Relaxed structures: Fe3Si

In Fe3Si, every Si atom was replaced by Al, Ga, Sn or Pb. Each began in the structure of Fe3Si, and the atoms and the lattice relaxed within its symmetry.

Fe3Al (Fm-3m), spin-polarized, relaxed in PBE (our DFT code):
{"group": "Fm-3m", "cell": {"a": 5.74}, "sites": [["Al", "4a", 0, 0, 0], ["Fe", "4b", 0, 0, 0.5], ["Fe", "8c", 0.25, 0.25, 0.25]]}

Fe3Ga (Fm-3m), spin-polarized, relaxed in PBE (our DFT code):
{"group": "Fm-3m", "cell": {"a": 5.759}, "sites": [["Fe", "4b", 0, 0, 0.5], ["Fe", "8c", 0.25, 0.25, 0.25], ["Ga", "4a", 0, 0, 0]]}

Fe3Sn (Fm-3m), spin-polarized, relaxed in PBE (our DFT code):
{"group": "Fm-3m", "cell": {"a": 6.019}, "sites": [["Fe", "4b", 0, 0, 0.5], ["Fe", "8c", 0.25, 0.25, 0.25], ["Sn", "4a", 0, 0, 0]]}

Fe3Pb (Fm-3m), spin-polarized, unstable to distortion according to a learned potential, relaxed in PBE (our DFT code):
{"group": "Fm-3m", "cell": {"a": 6.145}, "sites": [["Fe", "4b", 0, 0, 0.5], ["Fe", "8c", 0.25, 0.25, 0.25], ["Pb", "4a", 0, 0, 0]]}

Fe3Pb (Fm-3m), spin-polarized, unstable to distortion according to a learned potential, relaxed in r2SCAN (VASP):
{"group": "Fm-3m", "cell": {"a": 6.172}, "sites": [["Fe", "4b", 0, 0, 0.5], ["Fe", "8c", 0.25, 0.25, 0.25], ["Pb", "4a", 0, 0, 0]]}

Fe3Ga (Fm-3m), held on the lattice of Fe3Si, spin-polarized, relaxed in PBE (our DFT code):
{"group": "Fm-3m", "cell": {"a": 5.602}, "sites": [["Fe", "4b", 0, 0, 0.5], ["Fe", "8c", 0.25, 0.25, 0.25], ["Ga", "4a", 0, 0, 0]]}

Fe3Ga (Fm-3m), held on the lattice of Fe3Si, spin-polarized, relaxed in r2SCAN (VASP):
{"group": "Fm-3m", "cell": {"a": 5.625}, "sites": [["Fe", "4b", 0, 0, 0.5], ["Fe", "8c", 0.25, 0.25, 0.25], ["Ga", "4a", 0, 0, 0]]}
